Monoclinic Y8Co3CuS4 from first principles

Y8Co3CuS4 was modelled from Y2CuS (Cmcm) by replacing 75% of the Cu by Co in an ordered pattern.

The geometry is from r2SCAN (VASP, 500 eV cutoff) under symmetry constraints. Values from PBEsol (GPAW) and the machine-learned potential MACE-MPA-0 follow a separate relaxation.

Computing times, on virtual CPUs of a shared Intel Xeon server
Method | k-points | One run
r2SCAN (VASP) | 6×6×3 | not given
PBEsol (GPAW) | 6×6×3 | 4.4 min on 8 CPUs
HSE06 (VASP) | 4×4×2 | not given
MACE-MPA-0 | n/a | under 1 s on 1 CPU
PBEsol+DMFT (w2dynamics) | 6×6×4 | not given
One run is the wall time to compute the 16-atom cell from scratch, at fixed geometry with those k-points, plus any analysis of its bands, orbitals and charges, which differs between methods. DMFT's k-points and times are for primitive cells, which can have fewer atoms, and one run covers its bands and all the iterations of its loop.

The properties listed below are for a state with no moment on Co. The formation energy's elemental references include the S8 molecule. The density of states is a broadened average over interpolated bands, and can be 20% or more from the value at the Fermi level itself.

Property | r2SCAN | PBEsol | MACE-MPA-0
Formation energy (eV/atom) | −1.205 | −1.187 | −1.117
Volume per atom (Å³) | 20.95 | 20.17 | 21.25
Bulk modulus (GPa) | n/a | n/a | 76
Density of states within 0.4 eV of E_F (states/eV per atom) | 0.63 | 0.67 | n/a

It has no band gap in r2SCAN, and the states at the Fermi level are mainly Co d and Y d. Dynamical mean-field theory (PBEsol+DMFT in w2dynamics; U = 7.3 eV and J = 0.88 eV on Co d; a static U of 3 eV on S p) describes the paramagnet at 600 K. Such results depend on U and J, and some true Mott insulators stay metals. The paramagnet is a Fermi liquid. It has a mass enhancement of 1.2 and no large unscreened d moment.

At 0 K, MACE-MPA-0 finds no imaginary vibration in a supercell of 64 atoms. Its r2SCAN energy of mixing from Y2CuS and Y2CoS in the Cmcm structure is +39 meV/atom.

The crystal is monoclinic (Cm). Its primitive cell in POSCAR format:
Y8Co3CuS4
1.0
-3.8884 -0.0004 -3.8804
3.8884 0.0004 -3.8804
-1.9454 -11.1098 0
S Co Cu Y
4 3 1 8
Direct
0.2214 0.0289 0.6155
0.7211 0.5286 0.6155
0.2775 0.4725 0.3874
0.7795 0.9705 0.3839
0.3482 0.8781 0.06
0.8719 0.4018 0.06
0.1399 0.6101 0.9417
0.6425 0.1075 0.9291
0.1583 0.0916 0.8667
0.6584 0.5917 0.8667
0.3472 0.4028 0.1356
0.8351 0.9149 0.135
0.2834 0.9671 0.3671
0.7829 0.4666 0.3671
0.2151 0.5349 0.6391
0.7178 0.0322 0.6298